Relaxed structures: ZrGa3

Films of ZrGa3 with (100) faces were cut to different thicknesses. Each has the bulk's composition, and bare surfaces. The in-plane lattice was held at the bulk's, and all atoms relaxed.

ZrGa3 (I4/mmm), relaxed in PBE (CP2K):
{"group": "I4/mmm", "cell": {"a": 3.93, "c": 9.222}, "sites": [["Ga", "2b", 0, 0, 0.5], ["Ga", "4d", 0, 0.5, 0.25], ["Zr", "2a", 0, 0, 0]]}

The (100) surface of ZrGa3 (I4/mmm), 3.9 Å film, relaxed in PBEsol (GPAW):
8
Lattice="9.036 0 0 0 3.8682 0 0 0 14.9341" pbc="T T F"
Ga 0 1.934 6.432
Ga 2.389 0 6.607
Ga 6.647 0 6.607
Zr 4.518 1.934 6.637
Zr 0 0 8.297
Ga 2.129 1.934 8.327
Ga 6.907 1.934 8.327
Ga 4.518 0 8.502

The (100) surface of ZrGa3 (I4/mmm), 5.8 Å film, relaxed in PBEsol (GPAW):
12
Lattice="9.036 0 0 0 3.8682 0 0 0 16.8682" pbc="T T F"
Ga 2.346 0 6.539
Ga 6.69 0 6.539
Ga 0 1.934 6.502
Zr 4.518 1.934 6.48
Zr 0 0 8.434
Ga 4.518 0 8.434
Ga 2.275 1.934 8.434
Ga 6.761 1.934 8.434
Ga 2.346 0 10.329
Ga 6.69 0 10.329
Ga 0 1.934 10.366
Zr 4.518 1.934 10.388

The (100) surface of ZrGa3 (I4/mmm), 7.7 Å film, relaxed in PBEsol (GPAW):
16
Lattice="9.036 0 0 0 3.8682 0 0 0 18.8024" pbc="T T F"
Ga 0 1.934 6.376
Ga 2.357 0 6.514
Ga 6.679 0 6.514
Zr 4.518 1.934 6.516
Zr 0 0 8.387
Ga 2.258 1.934 8.406
Ga 6.778 1.934 8.406
Ga 4.518 0 8.466
Ga 0 1.934 10.337
Ga 2.26 0 10.396
Ga 6.776 0 10.396
Zr 4.518 1.934 10.415
Zr 0 0 12.287
Ga 2.161 1.934 12.288
Ga 6.875 1.934 12.288
Ga 4.518 0 12.426

The (100) surface of ZrGa3 (I4/mmm), 9.7 Å film, relaxed in PBEsol (GPAW):
20
Lattice="9.036 0 0 0 3.8682 0 0 0 20.7365" pbc="T T F"
Ga 0 1.934 6.392
Ga 2.35 0 6.506
Ga 6.686 0 6.506
Zr 4.518 1.934 6.499
Zr 0 0 8.431
Ga 4.518 0 8.428
Ga 2.239 1.934 8.375
Ga 6.797 1.934 8.375
Ga 2.249 0 10.368
Ga 6.787 0 10.368
Ga 0 1.934 10.368
Zr 4.518 1.934 10.368
Zr 0 0 12.306
Ga 4.518 0 12.308
Ga 2.239 1.934 12.362
Ga 6.797 1.934 12.362
Ga 2.35 0 14.23
Ga 6.686 0 14.23
Zr 4.518 1.934 14.237
Ga 0 1.934 14.344

The (100) surface of ZrGa3 (I4/mmm), 9.7 Å film, relaxed in PBE (CP2K):
20
Lattice="9.2223 0 0 0 3.9296 0 0 0 20.7365" pbc="T T F"
Ga 0 1.965 6.3
Ga 2.424 0 6.451
Ga 6.798 0 6.451
Zr 4.611 1.965 6.464
Ga 2.293 1.965 8.338
Ga 6.929 1.965 8.338
Zr 0 0 8.396
Ga 4.611 0 8.409
Ga 2.301 0 10.368
Ga 6.921 0 10.368
Ga 0 1.965 10.368
Zr 4.611 1.965 10.368
Zr 0 0 12.34
Ga 4.611 0 12.328
Ga 2.293 1.965 12.398
Ga 6.929 1.965 12.398
Ga 2.424 0 14.286
Ga 6.798 0 14.286
Zr 4.611 1.965 14.272
Ga 0 1.965 14.437
